Relaxed structures: GdNbO4

Films of GdNbO4 with (010) faces were cut to different thicknesses. Each has the bulk's composition, and bare surfaces. The in-plane lattice was held at the bulk's, and all atoms relaxed.

The (010) surface of GdNbO4 (C2/c), 5.5 Å film, spin-polarized, relaxed in PBEsol:
12
Lattice="5.3408 -0.0002 0 -0.4326 5.0647 0 0 0 17.8207" pbc="T T F"
O 3.617 2.856 6.589
O 1.075 4.741 6.589
Gd -0.108 1.266 7.539
Nb 2.346 3.798 7.514
O 3.702 0.05 8.503
O 1.422 2.482 8.503
O 1.032 0.05 9.318
O 4.093 2.482 9.318
Gd 2.562 1.266 10.281
Nb -0.324 3.799 10.306
O 0.946 2.856 11.232
O 3.746 4.741 11.232

The (010) surface of GdNbO4 (C2/c), 5.5 Å film, spin-polarized, relaxed in r2SCAN:
12
Lattice="5.3594 0.0379 0 -0.398 5.111 0 0 0 17.8207" pbc="T T F"
O 3.65 2.909 6.582
O 1.112 4.795 6.582
Gd -0.099 1.278 7.535
Nb 2.381 3.852 7.509
O 3.711 0.071 8.482
O 1.45 2.522 8.482
O 1.031 0.052 9.339
O 4.129 2.541 9.339
Gd 2.58 1.297 10.285
Nb -0.298 3.833 10.311
O 0.97 2.89 11.239
O 3.792 4.814 11.239

The (010) surface of GdNbO4 (C2/c), 11.0 Å film, spin-polarized, relaxed in PBEsol:
24
Lattice="5.3408 -0.0002 0 -0.4326 5.0647 0 0 0 23.3346" pbc="T T F"
O 3.648 2.896 6.581
O 1.044 4.701 6.581
Gd -0.108 1.266 7.543
Nb 2.346 3.798 7.498
O 3.62 0.124 8.463
O 1.505 2.408 8.463
O 4.211 2.612 9.334
O 0.481 4.985 9.334
Gd 2.562 1.266 10.242
Nb -0.324 3.799 10.511
O 1.055 2.725 11.313
O 3.637 4.872 11.313
O 1.271 0.193 12.022
O 3.854 2.339 12.022
Nb -0.108 1.266 12.824
Gd 2.346 3.798 13.093
O 4.428 0.08 14.001
O 0.697 2.453 14.001
O 3.404 2.656 14.871
O 1.288 4.941 14.871
Nb 2.562 1.266 15.836
Gd -0.324 3.799 15.792
O 3.865 0.364 16.754
O 1.26 2.168 16.754

The (010) surface of GdNbO4 (C2/c), 11.0 Å film, spin-polarized, relaxed in r2SCAN:
24
Lattice="5.3594 0.0379 0 -0.398 5.111 0 0 0 23.3346" pbc="T T F"
O 3.679 2.947 6.555
O 1.083 4.757 6.555
Gd -0.099 1.278 7.515
Nb 2.381 3.852 7.478
O 3.633 0.14 8.43
O 1.527 2.453 8.43
O 4.242 2.665 9.325
O 0.52 5.04 9.325
Gd 2.58 1.297 10.235
Nb -0.298 3.833 10.472
O 1.08 2.795 11.3
O 3.683 4.91 11.3
O 1.279 0.239 12.034
O 3.882 2.354 12.034
Nb -0.099 1.278 12.862
Gd 2.381 3.852 13.1
O 4.441 0.109 14.009
O 0.719 2.484 14.009
O 3.434 2.696 14.905
O 1.328 5.009 14.905
Gd -0.298 3.833 15.819
Nb 2.58 1.297 15.856
O 3.878 0.392 16.78
O 1.282 2.201 16.78

The (010) surface of GdNbO4 (C2/c), 16.5 Å film, spin-polarized, relaxed in PBEsol:
36
Lattice="5.3408 -0.0002 0 -0.4326 5.0647 0 0 0 28.8484" pbc="T T F"
O 3.648 2.896 6.581
O 1.044 4.701 6.581
Gd -0.108 1.266 7.543
Nb 2.346 3.798 7.5
O 3.62 0.124 8.465
O 1.505 2.408 8.465
O 4.213 2.613 9.334
O 0.479 4.984 9.334
Gd 2.562 1.266 10.241
Nb -0.324 3.799 10.513
O 1.052 2.723 11.316
O 3.64 4.874 11.316
O 1.284 0.198 12.017
O 3.84 2.334 12.017
Nb -0.108 1.266 12.812
Gd 2.346 3.798 13.097
O 4.504 0.019 13.976
O 0.621 2.513 13.976
O 1.834 0.019 14.872
O 3.291 2.513 14.872
Gd -0.324 3.799 15.751
Nb 2.562 1.266 16.036
O 3.955 0.198 16.832
O 1.17 2.334 16.832
O 3.722 2.723 17.532
O 0.97 4.874 17.532
Nb 2.346 3.798 18.336
Gd -0.108 1.266 18.607
O 1.543 2.613 19.515
O 3.149 4.984 19.515
O 0.95 0.124 20.384
O 4.175 2.408 20.384
Gd 2.562 1.266 21.305
Nb -0.324 3.799 21.349
O 0.978 2.896 22.267
O 3.714 4.701 22.267

The (010) surface of GdNbO4 (C2/c), 16.5 Å film, spin-polarized, relaxed in r2SCAN:
36
Lattice="5.3594 0.0379 0 -0.398 5.111 0 0 0 28.8484" pbc="T T F"
O 3.679 2.947 6.531
O 1.083 4.758 6.531
Gd -0.099 1.278 7.492
Nb 2.381 3.852 7.454
O 3.634 0.139 8.407
O 1.527 2.454 8.407
O 4.244 2.664 9.301
O 0.519 5.04 9.301
Gd 2.58 1.297 10.212
Nb -0.298 3.833 10.448
O 1.079 2.798 11.279
O 3.684 4.907 11.279
O 1.292 0.25 12.009
O 3.868 2.344 12.009
Nb -0.099 1.278 12.835
Gd 2.381 3.852 13.077
O 4.515 0.052 13.969
O 0.646 2.542 13.969
O 1.835 0.033 14.88
O 3.325 2.561 14.88
Gd -0.298 3.833 15.772
Nb 2.58 1.297 16.013
O 3.972 0.269 16.839
O 1.189 2.325 16.839
O 3.758 2.816 17.569
O 1.004 4.888 17.569
Nb 2.381 3.852 18.401
Gd -0.099 1.278 18.636
O 1.564 2.645 19.547
O 3.198 5.059 19.547
O 0.954 0.12 20.441
O 4.207 2.473 20.441
Gd 2.58 1.297 21.356
Nb -0.298 3.833 21.394
O 0.999 2.928 22.317
O 3.763 4.777 22.317
